Relaxed structures: MgNi5

Films of MgNi5 were cut with (010) or (100) faces. Each has the bulk's composition, and bare surfaces. The in-plane lattice was held at the bulk's, and all atoms relaxed.

MgNi5 (Cmmm), spin-polarized, relaxed in r2SCAN:
{"group": "Cmmm", "cell": {"a": 3.565, "b": 10.744, "c": 3.549}, "sites": [["Mg", "2a", 0, 0, 0], ["Ni", "2c", 0, 0.5, 0.5], ["Ni", "4i", 0, 0.3275, 0], ["Ni", "4j", 0, 0.173, 0.5]]}

MgNi5 (Cmmm), spin-polarized, relaxed in r2SCAN+rVV10:
{"group": "Cmmm", "cell": {"a": 3.552, "b": 10.708, "c": 3.536}, "sites": [["Mg", "2a", 0, 0, 0], ["Ni", "2c", 0, 0.5, 0.5], ["Ni", "4i", 0, 0.3276, 0], ["Ni", "4j", 0, 0.1729, 0.5]]}

The (010) surface of MgNi5 (Cmmm), 10.7 Å film, spin-polarized, relaxed in r2SCAN:
12
Lattice="3.549 0 0 0 3.5646 0 0 0 22.0434" pbc="T T F"
Ni 0 0 6.534
Ni 1.774 1.782 6.534
Ni 1.774 0 8.28
Mg 0 1.782 8.365
Ni 0 0 10.188
Ni 1.774 1.782 10.197
Ni 1.774 0 11.847
Ni 0 1.782 11.855
Mg 0 0 13.679
Ni 1.774 1.782 13.764
Ni 1.774 0 15.51
Ni 0 1.782 15.509

The (010) surface of MgNi5 (Cmmm), 10.7 Å film, spin-polarized, relaxed in PBEsol:
12
Lattice="3.5313 0 0 0 3.5571 0 0 0 22.0434" pbc="T T F"
Ni 0 0 6.563
Ni 1.766 1.779 6.56
Ni 1.766 0 8.308
Mg 0 1.779 8.365
Ni 0 0 10.189
Ni 1.766 1.779 10.201
Ni 1.766 0 11.842
Ni 0 1.779 11.855
Mg 0 0 13.678
Ni 1.766 1.779 13.736
Ni 1.766 0 15.484
Ni 0 1.779 15.48

The (010) surface of MgNi5 (Cmmm), 10.7 Å film, spin-polarized, relaxed in r2SCAN+rVV10:
12
Lattice="3.5354 0 0 0 3.5525 0 0 0 22.0434" pbc="T T F"
Ni 0 0 6.541
Ni 1.768 1.776 6.542
Ni 1.768 0 8.29
Mg 0 1.776 8.37
Ni 0 0 10.189
Ni 1.768 1.776 10.198
Ni 1.768 0 11.846
Ni 0 1.776 11.854
Mg 0 0 13.674
Ni 1.768 1.776 13.753
Ni 1.768 0 15.502
Ni 0 1.776 15.502

The (100) surface of MgNi5 (Cmmm), 10.7 Å film, spin-polarized, relaxed in r2SCAN:
36
Lattice="10.7444 0 0 0 3.549 0 0 0 21.8924" pbc="T T F"
Mg 5.372 0 6.184
Ni 0 1.774 6.527
Ni 1.759 0 6.595
Ni 8.986 0 6.595
Ni 3.416 1.774 6.623
Ni 7.328 1.774 6.623
Ni 5.372 1.774 8.114
Ni 3.516 0 8.201
Ni 7.228 0 8.201
Ni 1.809 1.774 8.316
Ni 8.936 1.774 8.316
Mg 0 0 8.367
Mg 5.372 0 9.975
Ni 3.515 1.774 10.041
Ni 7.229 1.774 10.041
Ni 1.852 0 10.084
Ni 8.893 0 10.084
Ni 0 1.774 10.126
Ni 3.52 0 11.808
Ni 7.224 0 11.808
Ni 5.372 1.774 11.766
Mg 0 0 11.918
Ni 1.857 1.774 11.851
Ni 8.888 1.774 11.851
Mg 5.372 0 13.525
Ni 3.563 1.774 13.576
Ni 7.181 1.774 13.576
Ni 1.856 0 13.692
Ni 8.889 0 13.692
Ni 0 1.774 13.779
Ni 3.614 0 15.298
Ni 7.131 0 15.298
Ni 1.956 1.774 15.269
Ni 8.789 1.774 15.269
Ni 5.372 1.774 15.365
Mg 0 0 15.709

The (100) surface of MgNi5 (Cmmm), 10.7 Å film, spin-polarized, relaxed in PBEsol:
36
Lattice="10.6811 0 0 0 3.5313 0 0 0 21.8924" pbc="T T F"
Mg 5.341 0 6.182
Ni 1.754 0 6.593
Ni 8.927 0 6.593
Ni 0 1.766 6.555
Ni 3.4 1.766 6.631
Ni 7.281 1.766 6.631
Ni 5.341 1.766 8.126
Ni 3.508 0 8.221
Ni 7.173 0 8.221
Ni 1.798 1.766 8.322
Ni 8.883 1.766 8.322
Mg 0 0 8.361
Mg 5.341 0 9.984
Ni 3.49 1.766 10.039
Ni 7.191 1.766 10.039
Ni 1.841 0 10.082
Ni 8.84 0 10.082
Ni 0 1.766 10.124
Ni 3.499 0 11.81
Ni 7.182 0 11.81
Ni 5.341 1.766 11.768
Mg 0 0 11.909
Ni 1.85 1.766 11.853
Ni 8.831 1.766 11.853
Mg 5.341 0 13.532
Ni 3.543 1.766 13.571
Ni 7.138 1.766 13.571
Ni 1.832 0 13.671
Ni 8.849 0 13.671
Ni 0 1.766 13.766
Ni 3.587 0 15.299
Ni 7.095 0 15.299
Ni 1.94 1.766 15.261
Ni 5.341 1.766 15.337
Ni 8.741 1.766 15.261
Mg 0 0 15.711

The (100) surface of MgNi5 (Cmmm), 10.7 Å film, spin-polarized, relaxed in r2SCAN+rVV10:
36
Lattice="10.7079 0 0 0 3.5354 0 0 0 21.8924" pbc="T T F"
Mg 5.354 0 6.181
Ni 0 1.768 6.532
Ni 1.75 0 6.602
Ni 8.958 0 6.602
Ni 3.405 1.768 6.632
Ni 7.302 1.768 6.632
Ni 5.354 1.768 8.123
Ni 3.507 0 8.213
Ni 7.2 0 8.213
Ni 1.803 1.768 8.323
Ni 8.905 1.768 8.323
Mg 0 0 8.374
Mg 5.354 0 9.978
Ni 3.505 1.768 10.043
Ni 7.203 1.768 10.043
Ni 1.845 0 10.087
Ni 8.863 0 10.087
Ni 0 1.768 10.128
Ni 3.509 0 11.806
Ni 7.199 0 11.806
Ni 1.849 1.768 11.849
Ni 5.354 1.768 11.764
Ni 8.858 1.768 11.849
Mg 0 0 11.914
Mg 5.354 0 13.519
Ni 3.551 1.768 13.57
Ni 7.157 1.768 13.57
Ni 1.846 0 13.68
Ni 8.861 0 13.68
Ni 0 1.768 13.769
Ni 3.604 0 15.29
Ni 7.104 0 15.29
Ni 1.948 1.768 15.26
Ni 8.759 1.768 15.26
Ni 5.354 1.768 15.361
Mg 0 0 15.711
